Crystal record: Dy2Co3Cu9Si7 (P-6)

The starting structure is that of Ce2Cu9Mn3As7 (P-6), with Ce replaced by Dy, Mn replaced by Co, and As replaced by Si.

VASP relaxed the atoms and the lattice in PBE, with PBE PAW potentials (Si, Co, Cu, Dy_3), a 520 eV cutoff, Gaussian smearing of 0.1 eV and 3×3×7 k-points along the computed cell's own vectors. The spins are collinear and spin–orbit coupling is left out, so no moment has an orbital part. An atom's moment is the part within a sphere round it, so the atoms' moments needn't add up to the cell's.

Computing times, on virtual CPUs of a shared server
Method | k-points | Work | Runs | Total CPU time
PBE (VASP) | 3×3×7 | 1 cell of 21 atoms, relaxed | 4 | 2.1 h
A total includes any relaxation, mostly from another method's geometry, and further runs for band edges, spin states, other properties or references, whose cells and meshes can differ.

The 4f electrons of Dy are frozen in the core, as in Dy³⁺, so no computed moment includes theirs. By Hund's rules the free ion has 10 μB, from spin and orbit together, and a crystal's field can lower that. The PBE formation energy is against the pure elements, each relaxed by the same method, and has no fitted corrections. In a test on known compounds, such values lay typically 0.05 eV per atom from measured enthalpies, and over 0.18 in one case of ten. It doesn't show whether the crystal is stable against other compounds.

The crystal is hexagonal (P-6). Its 21-atom cell in POSCAR format:
Dy2Co3Cu9Si7
1.0
9.3068 0 0
-4.6534 8.06 0
0 0 3.7992
Si Co Cu Dy
7 3 9 2
Direct
0.461 0.4201 0
0.5799 0.0409 0
0.9591 0.539 0
0.0259 0.2627 0.5
0.7373 0.7632 0.5
0.2368 0.9741 0.5
0.3333 0.6667 0
0.4412 0.5739 0.5
0.4261 0.8672 0.5
0.1328 0.5588 0.5
0.7468 0.615 0
0.385 0.1317 0
0.8683 0.2532 0
0.188 0.3831 0
0.6169 0.8049 0
0.1951 0.812 0
0.2835 0.2525 0.5
0.7475 0.0309 0.5
0.9691 0.7165 0.5
0 0 0
0.6667 0.3333 0.5

Spin moments in μB, without the 4f electrons of Dy, in the same order of atoms:
PBE: 0.00 0.00 0.00 0.00 0.00 0.00 0.00 0.03 0.03 0.03 0.00 0.00 0.00 0.00 0.00 0.00 0.00 0.00 0.00 0.00 0.00

Property | Method and value
Net spin moment of the 21-atom cell, without the 4f electrons of Dy | PBE gives 0.07 μB
Formation energy | PBE gives −0.335 eV/atom
Volume | PBE gives 13.57 Å³ per atom

In PBE the state given has no atom with a moment of 0.1 μB or more, and no gap or one of under 0.1 eV. Its spins started with sizes of 2.5 μB on Co. The crystal was first relaxed from a start with parallel spins, and one other pattern of signs was then tried at that geometry. That ended with much the same moments as the first. An order that wasn't tried may lie lower. The relaxation kept the symmetry of the atoms and their starting spins. Any distortions of under 0.02 Å were then averaged out.